Relaxed structures: Sc2SiTe

In Sc2SiTe, a fraction x of the Si atoms was replaced by Sn. Every composition used one cell of 12 atoms with 3 of these sites, and the atoms and the lattice relaxed.

Sc2SiTe (started in R-3m), relaxed in OFR2 (VASP):
{"group": "C2/m", "cell": {"a": 6.861, "b": 3.961, "c": 7.041, "beta": 108.96}, "sites": [["Sc", "4i", 0.2391, 0.5, 0.2171], ["Si", "2a", 0, 0, 0], ["Te", "2d", 0, 0.5, 0.5]]}

Sc6SnSi2Te3 (C2/m), relaxed in PBEsol (our DFT code) (doubtful: it relaxed to a cell whose proportions differ from the given one's by over 8%):
{"group": "C2/m", "cell": {"a": 6.915, "b": 11.962, "c": 7.058, "beta": 109.07}, "sites": [["Sc", "4i", 0.2239, 0.5, 0.2208], ["Sc", "8j", 0.2493, 0.3256, 0.7733], ["Si", "4g", 0, 0.3321, 0], ["Sn", "2a", 0, 0, 0], ["Te", "2d", 0, 0.5, 0.5], ["Te", "4h", 0, 0.161, 0.5]]}

Sc6SnSi2Te3 (C2/m), relaxed in OFR2 (VASP):
{"group": "C2/m", "cell": {"a": 6.968, "b": 12.055, "c": 7.089, "beta": 109.12}, "sites": [["Sc", "4i", 0.225, 0.5, 0.2199], ["Sc", "8j", 0.2492, 0.1739, 0.2243], ["Si", "4g", 0, 0.3325, 0], ["Sn", "2a", 0, 0, 0], ["Te", "2d", 0, 0.5, 0.5], ["Te", "4h", 0, 0.1621, 0.5]]}

Sc6SnSi2Te3 (C2/m), relaxed in HSE06 (our DFT code):
{"group": "C2/m", "cell": {"a": 7.014, "b": 12.139, "c": 7.128, "beta": 109.14}, "sites": [["Sc", "4i", 0.2241, 0.5, 0.2182], ["Sc", "8j", 0.2485, 0.1741, 0.222], ["Si", "4g", 0, 0.3327, 0], ["Sn", "2a", 0, 0, 0], ["Te", "2d", 0, 0.5, 0.5], ["Te", "4h", 0, 0.1626, 0.5]]}

Sc2SnTe (C2/m), relaxed in r2SCAN (our DFT code):
{"group": "C2/m", "cell": {"a": 7.204, "b": 4.158, "c": 7.298, "beta": 109.21}, "sites": [["Sc", "4i", 0.2453, 0.5, 0.2359], ["Sn", "2a", 0, 0, 0], ["Te", "2d", 0, 0.5, 0.5]]}

Sc2SnTe (C2/m), relaxed in PBEsol (our DFT code) (doubtful: it relaxed to a cell whose proportions differ from the given one's by over 8%):
{"group": "C2/m", "cell": {"a": 7.07, "b": 4.085, "c": 7.223, "beta": 109.09}, "sites": [["Sc", "4i", 0.2468, 0.5, 0.2404], ["Sn", "2a", 0, 0, 0], ["Te", "2d", 0, 0.5, 0.5]]}

Sc2SnTe (started in C2/m), relaxed in HSE06 (our DFT code):
{"group": "R-3m", "cell": {"a": 4.154, "c": 20.587}, "sites": [["Sc", "6c", 0, 0, 0.2551], ["Sn", "3a", 0, 0, 0], ["Te", "3b", 0, 0, 0.5]]}
